Relaxed structures: TaVS5

Hydrostatic pressure was applied to TaVS5. The atoms and the lattice relaxed at each pressure.

TaVS5 (Pm), at 2.5 GPa, relaxed in LDA (VASP):
{"group": "Pm", "cell": {"a": 4.516, "b": 3.983, "c": 7.247, "beta": 92.86}, "sites": [["S", "1a", 0.2659, 0, 0.113], ["S", "1a", 0.5319, 0, 0.5051], ["S", "1a", 0.7386, 0, 0.9116], ["S", "1b", 0.0414, 0.5, 0.6685], ["S", "1b", 0.9357, 0.5, 0.2928], ["Ta", "1a", 0.2548, 0, 0.7733], ["V", "1a", 0.7317, 0, 0.2358]]}

TaVS5 (Pm), at 5 GPa, relaxed in LDA (VASP):
{"group": "Pm", "cell": {"a": 4.5, "b": 3.738, "c": 7.274, "beta": 92.92}, "sites": [["S", "1a", 0.2706, 0, 0.1073], ["S", "1a", 0.5086, 0, 0.4959], ["S", "1a", 0.7445, 0, 0.9131], ["S", "1b", 0.0081, 0.5, 0.6545], ["S", "1b", 0.9705, 0.5, 0.3226], ["Ta", "1a", 0.2587, 0, 0.7722], ["V", "1a", 0.739, 0, 0.2344]]}

TaVS5 (Pm), at 7.5 GPa, relaxed in LDA (VASP):
{"group": "Pm", "cell": {"a": 4.496, "b": 3.484, "c": 7.326, "beta": 91.89}, "sites": [["S", "1a", 0.271, 0, 0.1049], ["S", "1a", 0.4994, 0, 0.4917], ["S", "1a", 0.7483, 0, 0.9142], ["S", "1b", 0.9828, 0.5, 0.6437], ["S", "1b", 0.9949, 0.5, 0.3404], ["Ta", "1a", 0.2622, 0, 0.7739], ["V", "1a", 0.7413, 0, 0.2312]]}

TaVS5 (Pm), at 10 GPa, relaxed in LDA (VASP):
{"group": "Pm", "cell": {"a": 4.487, "b": 3.283, "c": 7.383, "beta": 90.79}, "sites": [["S", "1a", 0.2708, 0, 0.1032], ["S", "1a", 0.4963, 0, 0.4884], ["S", "1a", 0.7514, 0, 0.916], ["S", "1b", 0.0099, 0.5, 0.3498], ["S", "1b", 0.9647, 0.5, 0.6382], ["Ta", "1a", 0.2644, 0, 0.7761], ["V", "1a", 0.7424, 0, 0.2284]]}
